Relaxed structures: Sc3In2GaN6

One point defect at a time was put into Sc3In2GaN6: N vacancy (site 1 of 6); N vacancy (site 6 of 6); Sc vacancy (site 3 of 3). The perfect cell has 24 atoms. Its lattice was held, and the atoms relaxed.

Sc3In2GaN6 (Amm2), relaxed in PBEsol:
{"group": "Amm2", "cell": {"a": 4.516, "b": 4.52, "c": 13.433}, "sites": [["Ga", "2b", 0.5, 0, 0.1633], ["In", "2a", 0, 0, 0.3325], ["In", "2b", 0.5, 0, 0.8315], ["N", "2a", 0, 0, 0.1638], ["N", "2a", 0, 0, 0.5056], ["N", "2a", 0, 0, 0.8353], ["N", "2b", 0.5, 0, 0.0067], ["N", "2b", 0.5, 0, 0.3217], ["N", "2b", 0.5, 0, 0.6624], ["Sc", "2a", 0, 0, 0.0039], ["Sc", "2a", 0, 0, 0.6681], ["Sc", "2b", 0.5, 0, 0.5054]]}

A neutral N vacancy (site 1 of 6) in Sc3In2GaN6 (Amm2), 24-atom cell, relaxed in PBEsol:
23
Lattice="-4.5162 4.5205 0 4.5162 4.5205 0 0 -2.2602 -6.7167" pbc="T T T"
Sc 2.258 4.505 -6.661
N 2.258 4.502 -4.55
In 0.004 -0.003 -4.478
N -0.031 2.258 -4.481
In 2.258 2.259 -4.459
In -0.004 4.518 -4.478
N 0.031 6.778 -4.481
N -2.258 4.558 -4.449
In -2.258 2.244 -4.322
Sc 0.13 2.255 -2.26
Sc -0.13 6.775 -2.26
N 0.103 0.003 -2.219
N 2.258 2.488 -2.19
Ga -2.258 4.276 -2.181
N -0.103 4.523 -2.219
Ga 2.258 4.548 -2.123
N -0.015 2.256 -0.124
Sc -4.484 4.523 -0.058
N -2.258 4.528 -0.051
Sc -0.032 4.523 -0.058
N 0.015 6.777 -0.124
Sc 2.258 2.26 -0.004
N 2.258 4.535 -0.037

A neutral N vacancy (site 1 of 6) in Sc3In2GaN6 (Amm2), 24-atom cell, relaxed in r2SCAN:
23
Lattice="-4.5348 4.5389 0 4.5348 4.5389 0 0 -2.2694 -6.7387" pbc="T T T"
Sc 2.267 4.512 -6.689
N 2.267 4.525 -4.581
In 0.005 -0.001 -4.485
N -0.039 2.267 -4.487
In 2.267 2.273 -4.469
In -0.005 4.538 -4.485
N -2.267 4.578 -4.472
N 0.039 6.806 -4.487
In -2.267 2.251 -4.383
Sc 0.125 2.264 -2.265
Sc -0.125 6.803 -2.265
N 0.134 -0.001 -2.227
N 2.267 2.542 -2.212
Ga -2.267 4.253 -2.188
N -0.134 4.538 -2.227
Ga 2.267 4.574 -2.116
N -0.013 2.264 -0.114
Sc -4.495 4.541 -0.058
N -2.267 4.549 -0.051
Sc -0.04 4.541 -0.058
N 0.013 6.803 -0.114
Sc 2.267 2.277 -0.006
N 2.267 4.544 -0.02

A neutral N vacancy (site 6 of 6) in Sc3In2GaN6 (Amm2), 24-atom cell, relaxed in PBEsol:
23
Lattice="-4.5162 4.5205 0 4.5162 4.5205 0 0 -2.2602 -6.7167" pbc="T T T"
In 2.258 2.268 -4.63
In 0.001 0.001 -4.463
N -0.024 2.26 -4.492
In -0.001 4.521 -4.463
N 0.024 6.781 -4.492
In -2.258 2.265 -4.395
N -2.258 4.511 -4.351
N 2.258 4.527 -4.302
N 0.053 -0.009 -2.182
N 2.258 2.241 -2.197
Sc 0.007 2.266 -2.244
N -0.053 4.512 -2.182
Ga 2.258 4.526 -2.225
Ga -2.258 4.625 -2.242
Sc -0.007 6.786 -2.244
N -2.258 2.163 -2.133
Sc -2.258 2.338 -0.064
N 0.002 2.259 -0.06
N -2.258 4.52 -0.071
Sc -2.258 6.71 -0.061
N -0.002 6.78 -0.06
Sc -4.437 4.519 -0.044
Sc -0.079 4.519 -0.044

A neutral N vacancy (site 6 of 6) in Sc3In2GaN6 (Amm2), 24-atom cell, relaxed in r2SCAN:
23
Lattice="-4.5348 4.5389 0 4.5348 4.5389 0 0 -2.2694 -6.7387" pbc="T T T"
In 2.267 2.281 -4.644
In 0.003 0 -4.474
N -0.029 2.268 -4.5
In -0.003 4.539 -4.474
N 0.029 6.807 -4.5
In -2.267 2.275 -4.408
N -2.267 4.526 -4.371
N 2.267 4.544 -4.321
Sc 0.003 2.276 -2.25
Ga 2.267 4.556 -2.252
Ga -2.267 4.686 -2.263
Sc -0.003 6.815 -2.25
N 0.082 -0.012 -2.195
N 2.267 2.25 -2.212
N -0.082 4.527 -2.195
N -2.267 2.118 -2.14
Sc -2.267 2.344 -0.062
N -2.267 4.539 -0.07
Sc -2.267 6.747 -0.054
N 0.002 2.269 -0.049
Sc -4.451 4.537 -0.042
Sc -0.084 4.537 -0.042
N -0.002 6.808 -0.049

A neutral Sc vacancy (site 3 of 3) in Sc3In2GaN6 (Amm2), 24-atom cell, spin-polarized, relaxed in PBEsol:
23
Lattice="-4.5162 4.5205 0 4.5162 4.5205 0 0 -2.2602 -6.7167" pbc="T T T"
N -0.012 4.505 -6.671
N -0.001 6.801 -4.692
N -0.016 2.24 -4.509
In -0.014 -0.046 -4.4
In -2.331 2.271 -4.353
In 2.299 2.28 -4.426
N -2.236 4.535 -4.361
In -0.013 4.563 -4.441
N 2.24 4.498 -4.308
Sc -0.038 2.25 -2.261
N 0.342 0.143 -2.235
N -2.132 1.981 -2.184
N 2.144 2.332 -2.184
N -0.107 4.396 -2.209
Ga 1.973 4.551 -2.181
Ga -2.154 4.774 -2.19
Sc -0.003 8.974 -0.166
Sc 2.27 2.274 -0.07
N -2.249 4.516 -0.085
N 2.23 4.488 -0.1
Sc 2.203 6.767 -0.142
N -0.024 2.258 -0.041
Sc -0.045 4.526 -0.012

A neutral Sc vacancy (site 3 of 3) in Sc3In2GaN6 (Amm2), 24-atom cell, spin-polarized, relaxed in r2SCAN (doubtful):
23
Lattice="-4.5348 4.5389 0 4.5348 4.5389 0 0 -2.2694 -6.7387" pbc="T T T"
N 0.005 4.519 -6.671
N -0.04 6.815 -4.706
In -2.326 2.299 -4.465
N 0.045 2.263 -4.53
N -2.253 4.531 -4.526
In 0.002 -0.04 -4.431
In -0.025 4.58 -4.442
In 2.336 2.27 -4.292
N 2.265 4.545 -4.163
N 0.326 0.139 -2.263
Sc -0.017 2.289 -2.272
N 2.115 1.951 -2.17
N -2.165 2.31 -2.213
N -0.061 4.427 -2.226
Ga 1.865 4.923 -2.196
Ga -2.194 4.485 -2.149
N 2.257 4.529 -0.273
Sc 4.506 4.486 -0.156
Sc -2.291 2.278 -0.107
Sc 2.291 2.267 -0.108
N -0.037 2.262 -0.022
N -2.247 4.48 -0.024
Sc -0.014 4.54 -0.008
